Computed properties of Ga5AlPNAs4 (Cm)

Ga5AlPNAs4 was derived from Ga5AlN2As4 (Cm; itself made from GaAs by substitution) by replacing 50% of the N by P in an ordered pattern.

r2SCAN: meta-GGA DFT (VASP), gave the structure
HSE06: hybrid DFT (VASP), at the r2SCAN geometry
PBEsol: plane-wave DFT (VASP), relaxed for itself

Computing times, on virtual CPUs of a shared Intel Xeon server
Method | k-points | One run
r2SCAN (VASP) | 9×4×9 | 4.3 min on 12 CPUs
PBEsol (VASP) | 9×4×9 | 2.6 min on 8 CPUs
mBEEF (VASP) | 9×4×9 | 5.2 min on 8 CPUs
HSE06 (VASP) | 8×4×8 | 1.7 h on 16 CPUs
One run is the wall time to compute the 12-atom cell from scratch, at fixed geometry with those k-points, plus any analysis of its bands, orbitals and charges, which differs between methods. HSE06 (VASP) takes its exact exchange from every second k-point along each axis.

The formation energy's elemental references include orthorhombic P.

The crystal is monoclinic (Cm). Its primitive cell in extended XYZ format, in Å:
12
Lattice="0 3.8583 0 7.7409 0 0.0031 -1.9125 -1.9291 -8.094" pbc="T T T"
P 5.734 0 -4.189
N 3.915 1.929 -6.746
Al 1.985 1.929 -2.601
Ga 5.539 1.929 -7.936
Ga 2.261 1.929 -7.869
Ga 5.73 1.929 -2.847
Ga 3.92 0 -5.705
Ga -0.008 0 -5.354
As 2.043 0 -4.079
As 0.015 1.929 -6.767
As 3.972 1.929 -1.214
As -0.115 1.929 -1.333

Al has 4 As at 2.42 to 2.45 Å.

At 0 K, the machine-learned potential PET-OMat-S finds no imaginary vibration in a supercell of 24 atoms. Its r2SCAN energy of mixing from Ga5AlN2As4 and Ga5AlP2As4 in the Cm structure is +23 meV/atom.

Property | Method and value
Band gap (eV) | r2SCAN gives 0.10, HSE06 gives 0.52, PBEsol gives 0.00
Formation energy (eV/atom) | r2SCAN gives −0.395, PBEsol gives −0.274
Volume per atom (Å³) | r2SCAN gives 20.14, PBEsol gives 20.06

The r2SCAN gap is so narrow that the bands may be crossed or inverted.